In2Al5GaSe4S4 (Cm)

In2Al5GaSe4S4 was built from InGa3Te2S2 (P3m1; itself made from GaTe by substitution) by replacing 83.3% of the Ga by Al in an ordered pattern, then replacing Te by Se.

Method
The geometry is from HSE06+D3 (VASP, 450 eV cutoff) under symmetry constraints. Values from r2SCAN+D3(BJ) (our DFT code) follow a separate relaxation.

Computing times, on virtual CPUs of a shared AMD EPYC server
Method | k-points | One run
HSE06+D3 (VASP) | 3×2×3 | not given
r2SCAN+D3(BJ) (our DFT code) | 7×4×7 | 3.8 min on 2 CPUs
r2SCAN+D4 (VASP) | 7×4×7 | not given
TM (VASP) | 7×4×7 | not given
B3LYP (VASP) | 4×2×4 | not given
One run is the wall time to compute the 16-atom cell from scratch, at fixed geometry with those k-points, plus any analysis of its bands, orbitals and charges, which differs between methods. Semilocal runs correct the energies, forces and stresses of HSE06+D3 (VASP) for a coarse k-mesh, and a single run's time leaves them out.

The formation energy's elemental references include the S8 molecule. HSE06+D3 (VASP): In tests on layered crystals, this functional mostly had a layer's own lattice within 1%, but put the layers 2 to 3% too far apart. The HSE06+D3 k-mesh is coarse, which can put its gap about 0.1 eV off.

Structure
The crystal is monoclinic (Cm). Its primitive cell in POSCAR format:
In2Al5GaSe4S4
1.0
0 -3.71 0
-6.426 0 0.0007
3.2175 -1.855 -16.5454
S Al Ga In Se
4 5 1 2 4
Direct
0.4479 0.8854 0.1043
0.9475 0.3855 0.105
0.5492 0.1174 0.9015
0.0493 0.6173 0.9014
0.0781 0.255 0.8437
0.5782 0.7552 0.8437
0.842 0.8269 0.3161
0.3394 0.3251 0.3212
0.9196 0.7462 0.1607
0.4152 0.2528 0.1695
0.1586 0.1748 0.6827
0.6587 0.6747 0.6827
0.702 0.9647 0.596
0.202 0.4646 0.5959
0.3059 0.0254 0.3881
0.8063 0.5291 0.3873

Properties
Band gap (eV): HSE06+D3 gives 1.82, r2SCAN+D3(BJ) gives 1.36
Formation energy (eV/atom): r2SCAN+D3(BJ) gives −0.837
Volume per atom (Å³): HSE06+D3 gives 24.65, r2SCAN+D3(BJ) gives 24.21

In HSE06+D3 the gap is nearly direct in this ordered cell; the valence edge is mainly Se p. The hybrid B3LYP in the program VASP disagrees on the band gap, giving 2.36 eV.

Stability
At 0 K, the machine-learned potential PET-OMAD-S+D3(BJ) finds no imaginary vibration in a supercell of 64 atoms.